Relaxed structures: GaGe2SbTe5

Biaxial strain was applied to GaGe2SbTe5 in the (0001) plane. Positive strain is tensile. Indices refer to the conventional cell of the ordered crystal (P3m1). The atoms and the rest of the lattice relaxed, so that the only stress is the imposed one.

GaGe2SbTe5 (P3m1), -1.5% biaxial strain in the (0001) plane, relaxed in rVV10:
{"group": "P3m1", "cell": {"a": 4.212, "c": 17.338}, "sites": [["Ga", "1a", 0, 0, 0.3272], ["Ge", "1b", "1/3", "2/3", 0.9019], ["Ge", "1c", "2/3", "1/3", 0.1118], ["Sb", "1a", 0, 0, 0.6763], ["Te", "1a", 0, 0, 0.0014], ["Te", "1b", "1/3", "2/3", 0.2067], ["Te", "1b", "1/3", "2/3", 0.5721], ["Te", "1c", "2/3", "1/3", 0.4063], ["Te", "1c", "2/3", "1/3", 0.7963]]}

GaGe2SbTe5 (P3m1), -0.75% biaxial strain in the (0001) plane, relaxed in rVV10:
{"group": "P3m1", "cell": {"a": 4.244, "c": 17.174}, "sites": [["Ga", "1a", 0, 0, 0.327], ["Ge", "1b", "1/3", "2/3", 0.9015], ["Ge", "1c", "2/3", "1/3", 0.1116], ["Sb", "1a", 0, 0, 0.6757], ["Te", "1a", 0, 0, 0.0021], ["Te", "1b", "1/3", "2/3", 0.2075], ["Te", "1b", "1/3", "2/3", 0.5715], ["Te", "1c", "2/3", "1/3", 0.4064], ["Te", "1c", "2/3", "1/3", 0.7967]]}

GaGe2SbTe5 (P3m1), +0.75% biaxial strain in the (0001) plane, relaxed in rVV10:
{"group": "P3m1", "cell": {"a": 4.308, "c": 16.877}, "sites": [["Ga", "1a", 0, 0, 0.3276], ["Ge", "1b", "1/3", "2/3", 0.901], ["Ge", "1c", "2/3", "1/3", 0.1116], ["Sb", "1a", 0, 0, 0.6745], ["Te", "1a", 0, 0, 0.0028], ["Te", "1b", "1/3", "2/3", 0.2082], ["Te", "1b", "1/3", "2/3", 0.5703], ["Te", "1c", "2/3", "1/3", 0.4072], ["Te", "1c", "2/3", "1/3", 0.7968]]}

GaGe2SbTe5 (P3m1), +1.5% biaxial strain in the (0001) plane, relaxed in rVV10:
{"group": "P3m1", "cell": {"a": 4.34, "c": 16.732}, "sites": [["Ga", "1a", 0, 0, 0.3278], ["Ge", "1b", "1/3", "2/3", 0.9007], ["Ge", "1c", "2/3", "1/3", 0.1116], ["Sb", "1a", 0, 0, 0.674], ["Te", "1a", 0, 0, 0.0032], ["Te", "1b", "1/3", "2/3", 0.2085], ["Te", "1b", "1/3", "2/3", 0.5698], ["Te", "1c", "2/3", "1/3", 0.4075], ["Te", "1c", "2/3", "1/3", 0.797]]}

GaGe2SbTe5 (P3m1), +1.5% biaxial strain in the (0001) plane, other dimensions held, relaxed in rVV10:
{"group": "P3m1", "cell": {"a": 4.34, "c": 17.022}, "sites": [["Ga", "1a", 0, 0, 0.3279], ["Ge", "1b", "1/3", "2/3", 0.9015], ["Ge", "1c", "2/3", "1/3", 0.1115], ["Sb", "1a", 0, 0, 0.6759], ["Te", "1a", 0, 0, 0.0015], ["Te", "1b", "1/3", "2/3", 0.2063], ["Te", "1b", "1/3", "2/3", 0.5728], ["Te", "1c", "2/3", "1/3", 0.406], ["Te", "1c", "2/3", "1/3", 0.7967]]}
